Computed properties of Sr2PtCd3Ga4 (P-4m2)

This crystal was derived from Sr2PtZn3Ga4 (P-4m2) by replacing Zn by Cd.

Method
r2SCAN: meta-GGA DFT (our DFT code), gave the structure
HSE06: hybrid DFT (our DFT code), relaxed for itself
PBEsol: plane-wave DFT (our DFT code), relaxed for itself

Computing times, on virtual CPUs of a shared AMD EPYC server
Method | k-points | One run
r2SCAN (our DFT code) | 7×7×3 | 88 s on 1 CPU
r2SCAN (VASP) | 7×7×3 | not given
PBEsol (our DFT code) | 7×7×3 | 36 s on 1 CPU
r2SCAN+SOC (our DFT code) | 7×7×3 | 83 s on 2 CPUs
HISS (our DFT code) | 7×7×3 | 91 s on 6 CPUs
HSE06 (our DFT code) | 7×7×3 | 81 s on 8 CPUs
One run is the wall time to compute the 10-atom cell from scratch, at fixed geometry with those k-points, plus any analysis of its bands, orbitals and charges, which differs between methods.

A machine-learned potential finds that this structure, once disturbed, distorts and gains at least 5 meV per atom. HSE06 tends to make a metal's bands too wide and its moments too large, so a GGA is often nearer to measurement. The density of states is a broadened average over interpolated bands, and can be 20% or more from the value at the Fermi level itself.

Structure
The crystal is tetragonal (P-4m2). Its primitive cell in JSON:
{"lattice_angstrom": [[4.5273, 0.0, 0.0], [0.0, 4.5273, 0.0], [0.0, 0.0, 11.0546]], "species": ["Cd", "Cd", "Cd", "Ga", "Ga", "Ga", "Ga", "Sr", "Sr", "Pt"], "fractional": [[0.5, 0.5, 0.0], [0.0, 0.5, 0.6393], [0.5, 0.0, 0.3607], [0.5, 0.5, 0.5], [0.0, 0.0, 0.5], [0.0, 0.5, 0.8817], [0.5, 0.0, 0.1183], [0.0, 0.5, 0.2416], [0.5, 0.0, 0.7584], [0.0, 0.0, 0.0]]}

Properties
Property | r2SCAN | HSE06 | PBEsol
Formation energy (eV/atom) | −0.437 | −0.410 | −0.400
Volume per atom (Å³) | 22.66 | 23.20 | 22.05
Density of states at E_F (states/eV per atom) | 0.42 | 0.38 | 0.45
Highest phonon at Γ (cm⁻¹) | n/a | n/a | 202

It has no band gap in r2SCAN. It has none in HISS or HSE06 either.

Stability
At 0 K, the machine-learned potential PET-OMat-S finds a vibration that is very soft or unstable.